Computed properties of Zr2NbCN2 (Pm)

Zr2NbCN2 was modelled from Ta2NbCN2 (Pm; itself made from TaN by substitution) by replacing Ta by Zr.

PBEsol: plane-wave DFT (Quantum ESPRESSO), gave the structure
MACE-MPA-0: machine-learned potential, relaxed for itself
LAK: meta-GGA DFT (VASP), at the PBEsol geometry

Computing times, on virtual CPUs of a shared server
Method | k-points | One run
PBEsol (Quantum ESPRESSO) | 9×13×9 | 2.6 min on 8 CPUs
LAK (VASP) | 9×13×9 | not given
MACE-MPA-0 | n/a | under 1 s on 1 CPU
One run is the wall time to compute the 6-atom cell from scratch, at fixed geometry with those k-points, plus any analysis of its bands, orbitals and charges, which differs between methods.

The density of states is a broadened average over interpolated bands, and can be 20% or more from the value at the Fermi level itself. The formation energy's elemental references include diamond-cubic C.

The crystal is monoclinic (Pm). Its primitive cell in JSON:
{"lattice_angstrom": [[5.501, 0.0, -0.0927], [0.0, 2.9931, 0.0], [-2.8322, 0.0, 4.6072]], "species": ["C", "N", "N", "Nb", "Zr", "Zr"], "fractional": [[0.5679, 0.0, 0.5833], [0.4005, 0.0, 0.9875], [0.0028, 0.0, 0.4074], [0.3327, 0.5, 0.6665], [0.0254, 0.0, 0.0194], [0.6708, 0.5, 0.3359]]}

Property | Method and value
Formation energy (eV/atom) | PBEsol gives −1.068, MACE-MPA-0 gives −0.929
Volume per atom (Å³) | PBEsol gives 12.51, MACE-MPA-0 gives 12.87
Bulk modulus (GPa) | MACE-MPA-0 gives 230
Density of states at E_F (states/eV per atom) | PBEsol gives 0.54, LAK gives 0.48

It has no band gap in PBEsol, and the states at the Fermi level are mainly Zr d and Nb d.

At 0 K, MACE-MPA-0 finds no imaginary vibration in a supercell of 24 atoms.